Relaxed structures: InTaO4

Films of InTaO4 were cut with (001) or (010) faces. Each has the bulk's composition, and bare surfaces. The in-plane lattice was held at the bulk's, and all atoms relaxed.

The (001) surface of InTaO4 (P2/c), 10.3 Å film, relaxed in r2SCAN:
24
Lattice="4.8424 0 0 0 5.7993 0 0 0 22.6601" pbc="T T F"
O 1.229 2.474 6.595
O 1.247 5.267 6.673
In 0.044 0.992 7.459
Ta 2.085 3.882 7.498
O 3.671 5.034 8.043
O 3.353 2.265 8.381
O 1.259 3.607 9.159
O 1.049 0.741 9.325
Ta 2.357 1.907 10.039
In 4.586 4.827 9.989
O 3.538 0.707 10.848
O 3.28 3.505 10.991
O 1.219 2.294 11.669
O 0.961 5.093 11.812
Ta 2.141 3.892 12.621
In 4.754 0.972 12.671
O 3.449 5.059 13.335
O 3.24 2.192 13.501
O 1.145 3.535 14.28
O 0.827 0.766 14.617
Ta 2.413 1.918 15.162
In 4.454 4.807 15.202
O 3.251 0.532 15.987
O 3.269 3.325 16.065

The (001) surface of InTaO4 (P2/c), 10.3 Å film, relaxed in r2SCAN+rVV10:
24
Lattice="4.8318 0 0 0 5.7786 0 0 0 22.6601" pbc="T T F"
O 1.236 2.462 6.598
O 1.242 5.252 6.676
In 0.041 0.993 7.463
Ta 2.083 3.87 7.505
O 3.664 5.019 8.048
O 3.352 2.261 8.388
O 1.255 3.589 9.165
O 1.047 0.73 9.326
Ta 2.35 1.897 10.041
In 4.577 4.806 9.992
O 3.527 0.698 10.853
O 3.278 3.489 10.996
O 1.21 2.29 11.664
O 0.961 5.081 11.807
Ta 2.138 3.881 12.619
In 4.743 0.972 12.668
O 3.442 5.049 13.334
O 3.233 2.19 13.495
O 1.136 3.517 14.272
O 0.825 0.76 14.612
Ta 2.406 1.908 15.156
In 4.447 4.786 15.197
O 3.246 0.527 15.984
O 3.253 3.317 16.063

The (010) surface of InTaO4 (P2/c), 11.6 Å film, relaxed in r2SCAN:
24
Lattice="5.1683 -0.002 0 -0.1095 4.8411 0 0 0 23.2086" pbc="T T F"
O 0.283 1.258 6.498
O 2.192 3.582 6.498
In 3.876 -0.002 7.024
Ta 1.237 2.42 7.619
O 2.824 1.357 8.145
O 4.819 3.481 8.145
O 0.274 1.379 9.291
O 2.201 3.461 9.291
Ta 3.822 2.419 9.744
In 1.292 -0.001 10.546
O 3.07 1.164 10.929
O 4.573 3.674 10.929
O 0.486 1.165 12.279
O 1.989 3.675 12.279
In 3.876 -0.002 12.663
Ta 1.237 2.42 13.464
O 2.858 1.378 13.918
O 4.785 3.46 13.918
O 0.24 1.358 15.063
O 2.235 3.482 15.063
Ta 3.822 2.419 15.589
In 1.292 -0.001 16.185
O 2.867 1.257 16.71
O 4.776 3.581 16.71

The (010) surface of InTaO4 (P2/c), 11.6 Å film, relaxed in r2SCAN+rVV10:
24
Lattice="5.1544 -0.0014 0 -0.1085 4.8306 0 0 0 23.2086" pbc="T T F"
O 0.281 1.256 6.505
O 2.188 3.574 6.505
In 3.866 -0.001 7.034
Ta 1.234 2.415 7.629
O 2.815 1.35 8.162
O 4.808 3.478 8.162
O 0.273 1.373 9.293
O 2.196 3.457 9.293
Ta 3.812 2.414 9.754
In 1.289 0 10.545
O 3.059 1.163 10.94
O 4.564 3.666 10.94
O 0.482 1.163 12.269
O 1.987 3.666 12.269
In 3.866 -0.001 12.664
Ta 1.234 2.415 13.455
O 2.85 1.372 13.916
O 4.773 3.457 13.916
O 0.238 1.351 15.047
O 2.231 3.479 15.047
Ta 3.812 2.414 15.579
In 1.289 0 16.175
O 2.858 1.255 16.703
O 4.765 3.573 16.703
